Relaxed structures: CdZnSnO4

In CdZnSnO4, one Sn atom in 4 was replaced by Ga, Sb or Bi. All runs used one cell of 28 atoms, in which the atoms and the lattice relaxed.

CdZnSnO4 (Pmma), relaxed in PBE (VASP):
{"group": "Pmma", "cell": {"a": 6.268, "b": 3.306, "c": 9.072}, "sites": [["Cd", "2b", 0, 0.5, 0], ["O", "2e", 0.25, 0, 0.4953], ["O", "2e", 0.25, 0, 0.9504], ["O", "4j", 0.0267, 0.5, 0.7366], ["Sn", "2e", 0.25, 0, 0.7161], ["Zn", "2f", 0.25, 0.5, 0.3833]]}

Ga substituting for Sn in CdZnSnO4 (Pmma), 1 in 4, relaxed in PBE (VASP):
{"group": "Cmm2", "cell": {"a": 6.559, "b": 12.413, "c": 9.058}, "sites": [["Cd", "8f", 0.2472, 0.3753, 0.0057], ["Ga", "2b", 0, 0.5, 0.2806], ["O", "2a", 0, 0, 0.0466], ["O", "2a", 0, 0, 0.5075], ["O", "2b", 0, 0.5, 0.0559], ["O", "2b", 0, 0.5, 0.4922], ["O", "4e", 0, 0.2484, 0.9517], ["O", "4e", 0, 0.2501, 0.4951], ["O", "8f", 0.2474, 0.3625, 0.7367], ["O", "8f", 0.2482, 0.3894, 0.2642], ["Sn", "2a", 0, 0, 0.284], ["Sn", "4e", 0, 0.2483, 0.7174], ["Zn", "4c", 0.25, 0.25, 0.3761], ["Zn", "4d", 0.2436, 0.5, 0.6131]]}

Sb substituting for Sn in CdZnSnO4 (Pmma), 1 in 4, relaxed in PBE (VASP):
{"group": "Cmm2", "cell": {"a": 6.625, "b": 12.569, "c": 9.13}, "sites": [["Cd", "8f", 0.2493, 0.1249, 0.9968], ["O", "2a", 0, 0, 0.0538], ["O", "2a", 0, 0, 0.5046], ["O", "2b", 0, 0.5, 0.0563], ["O", "2b", 0, 0.5, 0.5006], ["O", "4e", 0, 0.2485, 0.4943], ["O", "4e", 0, 0.2502, 0.9493], ["O", "8f", 0.2409, 0.3905, 0.2663], ["O", "8f", 0.249, 0.3618, 0.7348], ["Sb", "2b", 0, 0.5, 0.2843], ["Sn", "2a", 0, 0, 0.2856], ["Sn", "4e", 0, 0.2496, 0.715], ["Zn", "4c", 0.25, 0.25, 0.3853], ["Zn", "4d", 0.249, 0, 0.6178]]}

Bi substituting for Sn in CdZnSnO4 (Pmma), 1 in 4, relaxed in PBE (VASP):
{"group": "Cmm2", "cell": {"a": 6.689, "b": 12.603, "c": 9.112}, "sites": [["Bi", "2b", 0, 0.5, 0.2904], ["Cd", "8f", 0.2479, 0.1252, 0.9972], ["O", "2a", 0, 0, 0.0474], ["O", "2a", 0, 0, 0.5037], ["O", "2b", 0, 0.5, 0.0382], ["O", "2b", 0, 0.5, 0.5244], ["O", "4e", 0, 0.2519, 0.949], ["O", "4e", 0, 0.2551, 0.4952], ["O", "8f", 0.2368, 0.1152, 0.2613], ["O", "8f", 0.2458, 0.1397, 0.7357], ["Sn", "2a", 0, 0, 0.2821], ["Sn", "4e", 0, 0.2523, 0.716], ["Zn", "4c", 0.25, 0.25, 0.3857], ["Zn", "4d", 0.2421, 0, 0.6227]]}
